Crystal record: Ta8SiGe3 (P422)

This crystal was derived from Mo2Si (I4/mcm) by replacing 75% of the Si by Ge in an ordered pattern, then replacing Mo by Ta.

r2SCAN: meta-GGA DFT (our DFT code), gave the structure
HSE06: hybrid DFT (our DFT code), relaxed for itself
PBEsol: plane-wave DFT (our DFT code), relaxed for itself
MACE-MPA-0: machine-learned potential, relaxed for itself

Computing times, on virtual CPUs of a shared AMD EPYC server
Method | k-points | One run
r2SCAN (our DFT code) | 6×5×5 | 58 s on 1 CPU
PBEsol (our DFT code) | 6×5×5 | 33 s on 1 CPU
TM (VASP) | 6×5×5 | not given
HSE06 (our DFT code) | 6×5×5 | 63 s on 6 CPUs
MACE-MPA-0 | n/a | under 1 s on 1 CPU
One run is the wall time to compute the 12-atom cell from scratch, at fixed geometry with those k-points, plus any analysis of its bands, orbitals and charges, which differs between methods.

HSE06 tends to make a metal's bands too wide and its moments too large, so a GGA is often nearer to measurement. The density of states is a broadened average over interpolated bands, and can be 20% or more from the value at the Fermi level itself.

data_Ta8SiGe3
_symmetry_space_group_name_H-M 'P422'
_symmetry_Int_Tables_number 89
_cell_length_a 6.193
_cell_length_b 6.193
_cell_length_c 5.179
_cell_angle_alpha 90
_cell_angle_beta 90
_cell_angle_gamma 90
loop_
_atom_site_label
_atom_site_fract_x
_atom_site_fract_y
_atom_site_fract_z
Ge1 0 0 0.5
Ge2 0.5 0.5 0
Si1 0 0 0
Ge3 0.5 0.5 0.5
Ta1 0.335 0.1591 0.2469

Property | r2SCAN | HSE06 | PBEsol | MACE-MPA-0
Formation energy (eV/atom) | −0.395 | −0.469 | −0.402 | −0.367
Volume per atom (Å³) | 16.55 | 16.53 | 16.33 | 16.69
Bulk modulus (GPa) | n/a | 223 | 218 | 243
Density of states within 0.4 eV of E_F (states/eV per atom) | 0.56 | 0.44 | 0.61 | n/a
Shear modulus (GPa) | n/a | 110 | 103 | 89
Debye temperature from elasticity (K) | n/a | 363 | 352 | 329
Highest phonon at Γ (cm⁻¹) | 406 | 410 | 403 | 348

It has no band gap in r2SCAN, and the states at the Fermi level are mainly Ta d. It has none in HSE06 either.

At 0 K, r2SCAN finds no imaginary vibration at the zone centre.